Relaxed structures: GeSi4C

One point defect at a time was put into GeSi4C: Si vacancy (site 3 of 4); Si vacancy (site 4 of 4). The perfect cell has 24 atoms. Its lattice was held, and the atoms relaxed.

GeSi4C (P3m1), relaxed in r2SCAN (VASP):
{"group": "P3m1", "cell": {"a": 3.627, "c": 9.064}, "sites": [["C", "1b", "1/3", "2/3", 0.5823], ["Ge", "1b", "1/3", "2/3", 0.8051], ["Si", "1a", 0, 0, 0.1667], ["Si", "1a", 0, 0, 0.9094], ["Si", "1c", "2/3", "1/3", 0.264], ["Si", "1c", "2/3", "1/3", 0.5225]]}

A neutral Si vacancy (site 3 of 4) in GeSi4C (P3m1), 24-atom cell, relaxed in r2SCAN (VASP):
{"group": "P3m1", "cell": {"a": 7.254, "c": 9.064}, "sites": [["C", "1c", "2/3", "1/3", 0.4176], ["C", "3d", 0.1294, 0.2588, 0.4129], ["Ge", "1c", "2/3", "1/3", 0.1983], ["Ge", "3d", 0.1649, 0.3298, 0.2057], ["Si", "1a", 0, 0, 0.0806], ["Si", "1a", 0, 0, 0.8267], ["Si", "1b", "1/3", "2/3", 0.7024], ["Si", "3d", 0.0001, 0.5001, 0.0927], ["Si", "3d", 0.017, 0.5085, 0.8319], ["Si", "3d", 0.3186, 0.1593, 0.482], ["Si", "3d", 0.34, 0.17, 0.7408]]}

A neutral Si vacancy (site 3 of 4) in GeSi4C (P3m1), 24-atom cell, relaxed in PBEsol (GPAW):
{"group": "P3m1", "cell": {"a": 7.212, "c": 9.122}, "sites": [["C", "1c", "2/3", "1/3", 0.4186], ["C", "3d", 0.1319, 0.2639, 0.4168], ["Ge", "1c", "2/3", "1/3", 0.1989], ["Ge", "3d", 0.1653, 0.3305, 0.2098], ["Si", "1a", 0, 0, 0.0806], ["Si", "1a", 0, 0, 0.8266], ["Si", "1b", "1/3", "2/3", 0.6853], ["Si", "3d", 0.002, 0.501, 0.0906], ["Si", "3d", 0.0258, 0.5129, 0.8315], ["Si", "3d", 0.321, 0.1605, 0.482], ["Si", "3d", 0.3431, 0.1716, 0.7404]]}

A neutral Si vacancy (site 4 of 4) in GeSi4C (P3m1), 24-atom cell, relaxed in r2SCAN (VASP):
{"group": "P3m1", "cell": {"a": 7.254, "c": 9.064}, "sites": [["C", "1c", "2/3", "1/3", 0.4177], ["C", "3d", 0.1634, 0.3268, 0.4157], ["Ge", "1c", "2/3", "1/3", 0.1947], ["Ge", "3d", 0.1515, 0.3029, 0.1912], ["Si", "1a", 0, 0, 0.8537], ["Si", "1b", "1/3", "2/3", 0.4732], ["Si", "1b", "1/3", "2/3", 0.7344], ["Si", "3d", 0.0015, 0.5008, 0.0895], ["Si", "3d", 0.3226, 0.1613, 0.7389], ["Si", "3d", 0.3299, 0.165, 0.4787], ["Si", "3d", 0.5012, 0.0024, 0.8316]]}

A neutral Si vacancy (site 4 of 4) in GeSi4C (P3m1), 24-atom cell, relaxed in PBEsol (GPAW):
{"group": "P3m1", "cell": {"a": 7.212, "c": 9.122}, "sites": [["C", "1c", "2/3", "1/3", 0.4175], ["C", "3d", 0.1634, 0.3267, 0.4153], ["Ge", "1c", "2/3", "1/3", 0.1949], ["Ge", "3d", 0.1378, 0.2756, 0.1914], ["Si", "1a", 0, 0, 0.8755], ["Si", "1b", "1/3", "2/3", 0.4675], ["Si", "1b", "1/3", "2/3", 0.7286], ["Si", "3d", 0.012, 0.506, 0.0888], ["Si", "3d", 0.3119, 0.156, 0.7371], ["Si", "3d", 0.329, 0.1645, 0.4776], ["Si", "3d", 0.5024, 0.0048, 0.8319]]}
